Relaxed structures: In2Al4P3Sb3

Biaxial strain was applied to In2Al4P3Sb3 in the (0001) plane. Positive strain is tensile. Indices refer to the conventional cell of the ordered crystal (P3m1). The atoms and the rest of the lattice relaxed, so that the only stress is the imposed one.

In2Al4P3Sb3 (P3m1), relaxed in SG4 (VASP):
{"group": "P3m1", "cell": {"a": 4.185, "c": 20.624}, "sites": [["Al", "1a", 0, 0, 0.8495], ["Al", "1b", "1/3", "2/3", 0.9942], ["Al", "1c", "2/3", "1/3", 0.1391], ["Al", "1c", "2/3", "1/3", 0.6727], ["In", "1a", 0, 0, 0.3218], ["In", "1b", "1/3", "2/3", 0.5192], ["P", "1b", "1/3", "2/3", 0.8795], ["P", "1c", "2/3", "1/3", 0.0248], ["P", "1c", "2/3", "1/3", 0.5586], ["Sb", "1a", 0, 0, 0.1873], ["Sb", "1a", 0, 0, 0.7205], ["Sb", "1b", "1/3", "2/3", 0.3828]]}

In2Al4P3Sb3 (P3m1), -1% biaxial strain in the (0001) plane, relaxed in r2SCAN (VASP):
{"group": "P3m1", "cell": {"a": 4.167, "c": 20.836}, "sites": [["Al", "1a", 0, 0, 0.8477], ["Al", "1b", "1/3", "2/3", 0.9939], ["Al", "1c", "2/3", "1/3", 0.1404], ["Al", "1c", "2/3", "1/3", 0.6718], ["In", "1a", 0, 0, 0.3226], ["In", "1b", "1/3", "2/3", 0.5173], ["P", "1b", "1/3", "2/3", 0.8801], ["P", "1c", "2/3", "1/3", 0.0266], ["P", "1c", "2/3", "1/3", 0.5588], ["Sb", "1a", 0, 0, 0.1885], ["Sb", "1a", 0, 0, 0.72], ["Sb", "1b", "1/3", "2/3", 0.3825]]}

In2Al4P3Sb3 (P3m1), -1% biaxial strain in the (0001) plane, relaxed in PBEsol (GPAW):
{"group": "P3m1", "cell": {"a": 4.15, "c": 20.749}, "sites": [["Al", "1a", 0, 0, 0.8482], ["Al", "1b", "1/3", "2/3", 0.9941], ["Al", "1c", "2/3", "1/3", 0.1402], ["Al", "1c", "2/3", "1/3", 0.6721], ["In", "1a", 0, 0, 0.322], ["In", "1b", "1/3", "2/3", 0.5177], ["P", "1b", "1/3", "2/3", 0.8797], ["P", "1c", "2/3", "1/3", 0.0261], ["P", "1c", "2/3", "1/3", 0.5582], ["Sb", "1a", 0, 0, 0.1887], ["Sb", "1a", 0, 0, 0.7203], ["Sb", "1b", "1/3", "2/3", 0.3828]]}

In2Al4P3Sb3 (P3m1), -1% biaxial strain in the (0001) plane, relaxed in SG4 (VASP):
{"group": "P3m1", "cell": {"a": 4.143, "c": 20.746}, "sites": [["Al", "1a", 0, 0, 0.8493], ["Al", "1b", "1/3", "2/3", 0.9938], ["Al", "1c", "2/3", "1/3", 0.1386], ["Al", "1c", "2/3", "1/3", 0.6725], ["In", "1a", 0, 0, 0.3212], ["In", "1b", "1/3", "2/3", 0.5186], ["P", "1b", "1/3", "2/3", 0.8799], ["P", "1c", "2/3", "1/3", 0.0249], ["P", "1c", "2/3", "1/3", 0.559], ["Sb", "1a", 0, 0, 0.1877], ["Sb", "1a", 0, 0, 0.7212], ["Sb", "1b", "1/3", "2/3", 0.3833]]}

In2Al4P3Sb3 (P3m1), -2% biaxial strain in the (0001) plane, relaxed in r2SCAN (VASP):
{"group": "P3m1", "cell": {"a": 4.125, "c": 20.949}, "sites": [["Al", "1a", 0, 0, 0.8476], ["Al", "1b", "1/3", "2/3", 0.9936], ["Al", "1c", "2/3", "1/3", 0.1398], ["Al", "1c", "2/3", "1/3", 0.6715], ["In", "1a", 0, 0, 0.3219], ["In", "1b", "1/3", "2/3", 0.5169], ["P", "1b", "1/3", "2/3", 0.8804], ["P", "1c", "2/3", "1/3", 0.0267], ["P", "1c", "2/3", "1/3", 0.5592], ["Sb", "1a", 0, 0, 0.1888], ["Sb", "1a", 0, 0, 0.7206], ["Sb", "1b", "1/3", "2/3", 0.383]]}

In2Al4P3Sb3 (P3m1), -2% biaxial strain in the (0001) plane, relaxed in PBEsol (GPAW):
{"group": "P3m1", "cell": {"a": 4.108, "c": 20.872}, "sites": [["Al", "1a", 0, 0, 0.8481], ["Al", "1b", "1/3", "2/3", 0.9938], ["Al", "1c", "2/3", "1/3", 0.1395], ["Al", "1c", "2/3", "1/3", 0.6719], ["In", "1a", 0, 0, 0.3212], ["In", "1b", "1/3", "2/3", 0.5173], ["P", "1b", "1/3", "2/3", 0.8801], ["P", "1c", "2/3", "1/3", 0.0262], ["P", "1c", "2/3", "1/3", 0.5587], ["Sb", "1a", 0, 0, 0.189], ["Sb", "1a", 0, 0, 0.721], ["Sb", "1b", "1/3", "2/3", 0.3833]]}

In2Al4P3Sb3 (P3m1), -2% biaxial strain in the (0001) plane, relaxed in SG4 (VASP):
{"group": "P3m1", "cell": {"a": 4.101, "c": 20.873}, "sites": [["Al", "1a", 0, 0, 0.849], ["Al", "1b", "1/3", "2/3", 0.9936], ["Al", "1c", "2/3", "1/3", 0.138], ["Al", "1c", "2/3", "1/3", 0.6722], ["In", "1a", 0, 0, 0.3205], ["In", "1b", "1/3", "2/3", 0.518], ["P", "1b", "1/3", "2/3", 0.8803], ["P", "1c", "2/3", "1/3", 0.0252], ["P", "1c", "2/3", "1/3", 0.5595], ["Sb", "1a", 0, 0, 0.1881], ["Sb", "1a", 0, 0, 0.7219], ["Sb", "1b", "1/3", "2/3", 0.3837]]}

In2Al4P3Sb3 (P3m1), -3% biaxial strain in the (0001) plane, relaxed in r2SCAN (VASP):
{"group": "P3m1", "cell": {"a": 4.083, "c": 21.053}, "sites": [["Al", "1a", 0, 0, 0.8478], ["Al", "1b", "1/3", "2/3", 0.9933], ["Al", "1c", "2/3", "1/3", 0.1388], ["Al", "1c", "2/3", "1/3", 0.6716], ["In", "1a", 0, 0, 0.3208], ["In", "1b", "1/3", "2/3", 0.5167], ["P", "1b", "1/3", "2/3", 0.8807], ["P", "1c", "2/3", "1/3", 0.0265], ["P", "1c", "2/3", "1/3", 0.5598], ["Sb", "1a", 0, 0, 0.1888], ["Sb", "1a", 0, 0, 0.7215], ["Sb", "1b", "1/3", "2/3", 0.3835]]}

In2Al4P3Sb3 (P3m1), -3% biaxial strain in the (0001) plane, relaxed in PBEsol (GPAW):
{"group": "P3m1", "cell": {"a": 4.067, "c": 21.002}, "sites": [["Al", "1a", 0, 0, 0.8478], ["Al", "1b", "1/3", "2/3", 0.9935], ["Al", "1c", "2/3", "1/3", 0.139], ["Al", "1c", "2/3", "1/3", 0.6715], ["In", "1a", 0, 0, 0.3206], ["In", "1b", "1/3", "2/3", 0.5167], ["P", "1b", "1/3", "2/3", 0.8805], ["P", "1c", "2/3", "1/3", 0.0265], ["P", "1c", "2/3", "1/3", 0.5592], ["Sb", "1a", 0, 0, 0.1894], ["Sb", "1a", 0, 0, 0.7217], ["Sb", "1b", "1/3", "2/3", 0.3837]]}

In2Al4P3Sb3 (P3m1), -3% biaxial strain in the (0001) plane, relaxed in SG4 (VASP):
{"group": "P3m1", "cell": {"a": 4.06, "c": 20.985}, "sites": [["Al", "1a", 0, 0, 0.849], ["Al", "1b", "1/3", "2/3", 0.9933], ["Al", "1c", "2/3", "1/3", 0.1374], ["Al", "1c", "2/3", "1/3", 0.6719], ["In", "1a", 0, 0, 0.3198], ["In", "1b", "1/3", "2/3", 0.5173], ["P", "1b", "1/3", "2/3", 0.8807], ["P", "1c", "2/3", "1/3", 0.0253], ["P", "1c", "2/3", "1/3", 0.56], ["Sb", "1a", 0, 0, 0.1885], ["Sb", "1a", 0, 0, 0.7227], ["Sb", "1b", "1/3", "2/3", 0.3841]]}

In2Al4P3Sb3 (P3m1), -3% biaxial strain in the (0001) plane, other dimensions held, relaxed in r2SCAN (VASP):
{"group": "P3m1", "cell": {"a": 4.083, "c": 20.728}, "sites": [["Al", "1a", 0, 0, 0.8484], ["Al", "1b", "1/3", "2/3", 0.9937], ["Al", "1c", "2/3", "1/3", 0.139], ["Al", "1c", "2/3", "1/3", 0.672], ["In", "1a", 0, 0, 0.3211], ["In", "1b", "1/3", "2/3", 0.5172], ["P", "1b", "1/3", "2/3", 0.8802], ["P", "1c", "2/3", "1/3", 0.0259], ["P", "1c", "2/3", "1/3", 0.5594], ["Sb", "1a", 0, 0, 0.1885], ["Sb", "1a", 0, 0, 0.7213], ["Sb", "1b", "1/3", "2/3", 0.3834]]}

In2Al4P3Sb3 (P3m1), -3% biaxial strain in the (0001) plane, other dimensions held, relaxed in PBEsol (GPAW):
{"group": "P3m1", "cell": {"a": 4.067, "c": 20.629}, "sites": [["Al", "1a", 0, 0, 0.8488], ["Al", "1b", "1/3", "2/3", 0.9939], ["Al", "1c", "2/3", "1/3", 0.1389], ["Al", "1c", "2/3", "1/3", 0.6722], ["In", "1a", 0, 0, 0.3207], ["In", "1b", "1/3", "2/3", 0.5171], ["P", "1b", "1/3", "2/3", 0.8799], ["P", "1c", "2/3", "1/3", 0.0255], ["P", "1c", "2/3", "1/3", 0.5589], ["Sb", "1a", 0, 0, 0.1888], ["Sb", "1a", 0, 0, 0.7217], ["Sb", "1b", "1/3", "2/3", 0.3835]]}

In2Al4P3Sb3 (P3m1), -3% biaxial strain in the (0001) plane, other dimensions held, relaxed in SG4 (VASP):
{"group": "P3m1", "cell": {"a": 4.06, "c": 20.624}, "sites": [["Al", "1a", 0, 0, 0.8499], ["Al", "1b", "1/3", "2/3", 0.9937], ["Al", "1c", "2/3", "1/3", 0.1373], ["Al", "1c", "2/3", "1/3", 0.6726], ["In", "1a", 0, 0, 0.32], ["In", "1b", "1/3", "2/3", 0.518], ["P", "1b", "1/3", "2/3", 0.8801], ["P", "1c", "2/3", "1/3", 0.0243], ["P", "1c", "2/3", "1/3", 0.5596], ["Sb", "1a", 0, 0, 0.1878], ["Sb", "1a", 0, 0, 0.7227], ["Sb", "1b", "1/3", "2/3", 0.384]]}
